Relaxed structures: Mo2SSe3

In Mo2SSe3, every Mo atom was replaced by Zr, W or Re. Each began in the structure of Mo2SSe3, and the atoms and the lattice relaxed within its symmetry.

Zr2SSe3 (P3m1), held on the lattice of Mo2SSe3, relaxed in PBE+D3(BJ) (VASP):
{"group": "P3m1", "cell": {"a": 3.244, "c": 12.559}, "sites": [["S", "1b", "1/3", "2/3", 0.8889], ["Se", "1b", "1/3", "2/3", 0.6108], ["Se", "1c", "2/3", "1/3", 0.0995], ["Se", "1c", "2/3", "1/3", 0.3937], ["Zr", "1b", "1/3", "2/3", 0.2468], ["Zr", "1c", "2/3", "1/3", 0.7602]]}
